Relaxed structures: Mn2Fe9Co5

In Mn2Fe9Co5, one Co atom in 10 (site 3 of 3) was replaced by Ni or Au. All runs used one cell of 32 atoms, in which the atoms and the lattice relaxed.

Mn2Fe9Co5 (P4/mmm), spin-polarized, relaxed in PBEsol:
{"group": "P4/mmm", "cell": {"a": 5.618, "c": 5.553}, "sites": [["Co", "1b", 0, 0, 0.5], ["Co", "2e", 0, 0.5, 0.5], ["Co", "2f", 0, 0.5, 0], ["Fe", "1a", 0, 0, 0], ["Fe", "8r", 0.2505, 0.2505, 0.2498], ["Mn", "1c", 0.5, 0.5, 0], ["Mn", "1d", 0.5, 0.5, 0.5]]}

Ni substituting for Co (site 3 of 3) in Mn2Fe9Co5 (P4/mmm), 1 in 10, spin-polarized, relaxed in PBEsol:
{"group": "I4/mmm", "cell": {"a": 7.944, "c": 11.109}, "sites": [["Co", "2b", 0, 0, 0.5], ["Co", "8f", 0.25, 0.25, 0.25], ["Co", "8h", 0.2488, 0.2488, 0], ["Fe", "4e", 0, 0, 0.2488], ["Fe", "16n", 0, 0.2501, 0.375], ["Fe", "16n", 0, 0.2521, 0.1257], ["Mn", "4c", 0, 0.5, 0], ["Mn", "4d", 0, 0.5, 0.25], ["Ni", "2a", 0, 0, 0]]}

Au substituting for Co (site 3 of 3) in Mn2Fe9Co5 (P4/mmm), 1 in 10, spin-polarized, relaxed in PBEsol:
{"group": "I4/mmm", "cell": {"a": 8.001, "c": 11.195}, "sites": [["Au", "2a", 0, 0, 0], ["Co", "2b", 0, 0, 0.5], ["Co", "8f", 0.25, 0.25, 0.25], ["Co", "8h", 0.2495, 0.2495, 0], ["Fe", "4e", 0, 0, 0.2497], ["Fe", "16n", 0, 0.2486, 0.3756], ["Fe", "16n", 0, 0.2602, 0.1296], ["Mn", "4c", 0, 0.5, 0], ["Mn", "4d", 0, 0.5, 0.25]]}
